Crystal record: Mg2IrRhZn4 (Amm2)

Mg2IrRhZn4 was derived from CaRhZn2 (Cmcm) by replacing 50% of the Rh by Ir in an ordered pattern, then replacing Ca by Mg.

How was it computed?
We optimised the atoms and lattice with plane-wave r2SCAN, keeping the symmetry. For comparison we relaxed it with the hybrid HSE06, PBEsol and the machine-learned potential PET-OMAD-S.

Computing times, on virtual CPUs of a shared AMD EPYC server
Method | k-points | One run
r2SCAN | 10×10×6 | 2.9 min on 1 CPU
PBEsol | 10×10×6 | 1.9 min on 1 CPU
r2SCAN+D3(BJ)-ATM+SOC | 10×10×6 | 3.9 min on 2 CPUs
HSE06 | 8×8×5 | 2.7 min on 6 CPUs
PET-OMAD-S | n/a | under 1 s on 1 CPU
One run is the wall time to compute the 8-atom cell from scratch, at fixed geometry with those k-points, plus any analysis of its bands, orbitals and charges, which differs between methods.

HSE06 tends to make a metal's bands too wide and its moments too large, so a GGA is often nearer to measurement. The density of states is a broadened average over interpolated bands, and can be 20% or more from the value at the Fermi level itself.

Where are the atoms?
The crystal is orthorhombic (Amm2). Its primitive cell in extended XYZ format, in Å:
8
Lattice="1.9964 -4.6189 0 1.9964 4.6189 0 0 0 7.0194" pbc="T T T"
Mg 1.996 -4.031 1.755
Mg 1.996 4.036 5.265
Zn 1.996 -1.275 0.422
Zn 1.996 1.27 6.586
Zn 1.996 1.27 3.943
Zn 1.996 -1.275 3.088
Ir 1.996 2.487 1.755
Rh 1.996 -2.483 5.265

What does the calculation predict?
Formation energy (eV/atom): r2SCAN gives −0.268, HSE06 gives −0.308, PBEsol gives −0.217, PET-OMAD-S gives −0.233
Volume per atom (Å³): r2SCAN gives 16.18, HSE06 gives 16.59, PBEsol gives 16.01, PET-OMAD-S gives 16.07
Bulk modulus (GPa): PET-OMAD-S gives 86
Density of states at E_F (states/eV per atom): r2SCAN gives 0.31, HSE06 gives 0.28, PBEsol gives 0.32
Highest phonon at Γ (cm⁻¹): PBEsol gives 274, PET-OMAD-S gives 297

It has no band gap in r2SCAN. It has none in HSE06 either.

What is known of its stability?
At 0 K, PBEsol finds no imaginary vibration at the zone centre, though PET-OMAD-S finds it unstable, with imaginary vibration in a supercell of 64 atoms (down to 60i cm⁻¹).